Computed properties of AgSn2Sb (R-3m)

The starting structure is a calculated one from the Alexandria database (agm001939734).

Our DFT code relaxed the cell in r2SCAN, with our DFT code's soft PAW datasets, plane waves to 500 eV, Gaussian smearing of 0.1 eV. That geometry also served for the hybrid HSE06 (our DFT code). A copy was also relaxed with PBEsol (our DFT code) and the machine-learned potential PET-OMat-S.

Computing times, on virtual CPUs of a shared Intel Xeon server
Method | k-points | One run
r2SCAN (our DFT code) | 11×11×11 | 67 s on 2 CPUs
r2SCAN (VASP) | 11×11×11 | not given
PBEsol (our DFT code) | 11×11×11 | 91 s on 1 CPU
SCAN+rVV10 (VASP) | 11×11×11 | not given
r2SCAN+SOC (our DFT code) | 11×11×11 | 2.7 min on 2 CPUs
HSE06 (our DFT code) | 10×10×10 | 67 s on 12 CPUs
PET-OMat-S | n/a | under 1 s on 1 CPU
One run is the wall time to compute the 4-atom cell from scratch, at fixed geometry with those k-points, plus any analysis of its bands, orbitals and charges, which differs between methods.

The Fermi velocity is from interpolated bands, which at times puts it 10 to 20% too low. HSE06 tends to make a metal's bands too wide and its moments too large, so a GGA is often nearer to measurement. The density of states is a broadened average over interpolated bands, and can be 20% or more from the value at the Fermi level itself.

Trigonal, R-3m (No. 166, hexagonal axes), with a = 4.237 Å, c = 20.248 Å
Ag 3a (0, 0, 0)
Sn 6c (0, 0, 0.2569)
Sb 3b (0, 0, 1/2)

Property | Method and value
Formation energy (eV/atom) | r2SCAN gives 0.128, PBEsol gives 0.044, PET-OMat-S gives 0.053
Volume per atom (Å³) | r2SCAN gives 26.23, PBEsol gives 25.37, PET-OMat-S gives 26.99
Bulk modulus (GPa) | PBEsol gives 62, PET-OMat-S gives 44
Density of states at E_F (states/eV per atom) | r2SCAN gives 0.39, HSE06 gives 0.35, PBEsol gives 0.43
Shear modulus (GPa) | PBEsol gives 16, PET-OMat-S gives 17
Debye temperature from elasticity (K) | PBEsol gives 165, PET-OMat-S gives 170
Highest phonon at Γ (cm⁻¹) | PBEsol gives 123, PET-OMat-S gives 107
Mean Fermi velocity (10⁵ m/s) | r2SCAN gives 10.0, HSE06 gives 11.1, PBEsol gives 9.5

It has no band gap in r2SCAN. It has none in HSE06 either.

At 0 K, PBEsol finds no imaginary vibration at the zone centre. In r2SCAN it is unstable against its elements.